Relaxed structures: ZnIn2SnAs4

In ZnIn2SnAs4, one Zn atom in 4 was replaced by Ga, Cd or Au. All runs used one cell of 32 atoms, in which the atoms and the lattice relaxed.

Ga substituting for Zn in ZnIn2SnAs4 (I-42m), 1 in 4, relaxed in r2SCAN:
{"group": "I-4m2", "cell": {"a": 8.511, "c": 23.986}, "sites": [["As", "8i", 0, 0.2377, 0.9398], ["As", "8i", 0, 0.2381, 0.4401], ["As", "8i", 0, 0.2609, 0.1912], ["As", "8i", 0, 0.2633, 0.6896], ["Ga", "2a", 0, 0, 0], ["In", "16j", 0.2478, 0.2521, 0.1256], ["Sn", "4e", 0, 0, 0.2512], ["Sn", "4f", 0, 0.5, 0.0009], ["Zn", "2b", 0, 0, 0.5], ["Zn", "2c", 0, 0.5, 0.25], ["Zn", "2d", 0, 0.5, 0.75]]}

Ga substituting for Zn in ZnIn2SnAs4 (I-42m), 1 in 4, relaxed in PBEsol:
{"group": "I-4m2", "cell": {"a": 8.48, "c": 23.896}, "sites": [["As", "8i", 0, 0.2365, 0.4401], ["As", "8i", 0, 0.2383, 0.9396], ["As", "8i", 0, 0.262, 0.1912], ["As", "8i", 0, 0.2645, 0.6897], ["Ga", "2a", 0, 0, 0], ["In", "16j", 0.2478, 0.252, 0.3743], ["Sn", "4e", 0, 0, 0.2512], ["Sn", "4f", 0, 0.5, 0.0014], ["Zn", "2b", 0, 0, 0.5], ["Zn", "2c", 0, 0.5, 0.25], ["Zn", "2d", 0, 0.5, 0.75]]}

Cd substituting for Zn in ZnIn2SnAs4 (I-42m), 1 in 4, relaxed in r2SCAN:
{"group": "I-4m2", "cell": {"a": 8.521, "c": 24.032}, "sites": [["As", "8i", 0, 0.2396, 0.4408], ["As", "8i", 0, 0.2506, 0.9363], ["As", "8i", 0, 0.2575, 0.6919], ["As", "8i", 0, 0.262, 0.1897], ["Cd", "2a", 0, 0, 0], ["In", "16j", 0.2462, 0.2474, 0.3739], ["Sn", "4e", 0, 0, 0.2479], ["Sn", "4f", 0, 0.5, 0.5007], ["Zn", "2b", 0, 0, 0.5], ["Zn", "2c", 0, 0.5, 0.25], ["Zn", "2d", 0, 0.5, 0.75]]}

Cd substituting for Zn in ZnIn2SnAs4 (I-42m), 1 in 4, relaxed in PBEsol:
{"group": "I-4m2", "cell": {"a": 8.492, "c": 23.943}, "sites": [["As", "8i", 0, 0.2384, 0.4408], ["As", "8i", 0, 0.2491, 0.9363], ["As", "8i", 0, 0.2588, 0.692], ["As", "8i", 0, 0.2633, 0.1897], ["Cd", "2a", 0, 0, 0], ["In", "16j", 0.2461, 0.2474, 0.3739], ["Sn", "4e", 0, 0, 0.2479], ["Sn", "4f", 0, 0.5, 0.5006], ["Zn", "2b", 0, 0, 0.5], ["Zn", "2c", 0, 0.5, 0.25], ["Zn", "2d", 0, 0.5, 0.75]]}

Au substituting for Zn in ZnIn2SnAs4 (I-42m), 1 in 4, relaxed in r2SCAN:
{"group": "I-4m2", "cell": {"a": 8.456, "c": 24.225}, "sites": [["As", "8i", 0, 0.2393, 0.4407], ["As", "8i", 0, 0.2411, 0.9384], ["As", "8i", 0, 0.259, 0.6914], ["As", "8i", 0, 0.2623, 0.1898], ["Au", "2a", 0, 0, 0], ["In", "16j", 0.2481, 0.2485, 0.3744], ["Sn", "4e", 0, 0, 0.2485], ["Sn", "4f", 0, 0.5, 0.5005], ["Zn", "2b", 0, 0, 0.5], ["Zn", "2c", 0, 0.5, 0.25], ["Zn", "2d", 0, 0.5, 0.75]]}

Au substituting for Zn in ZnIn2SnAs4 (I-42m), 1 in 4, relaxed in PBEsol:
{"group": "I-4m2", "cell": {"a": 8.428, "c": 24.109}, "sites": [["As", "8i", 0, 0.2383, 0.4408], ["As", "8i", 0, 0.2393, 0.9385], ["As", "8i", 0, 0.2601, 0.6915], ["As", "8i", 0, 0.2636, 0.1897], ["Au", "2a", 0, 0, 0], ["In", "16j", 0.2481, 0.2483, 0.3744], ["Sn", "4e", 0, 0, 0.2484], ["Sn", "4f", 0, 0.5, 0.5008], ["Zn", "2b", 0, 0, 0.5], ["Zn", "2c", 0, 0.5, 0.25], ["Zn", "2d", 0, 0.5, 0.75]]}
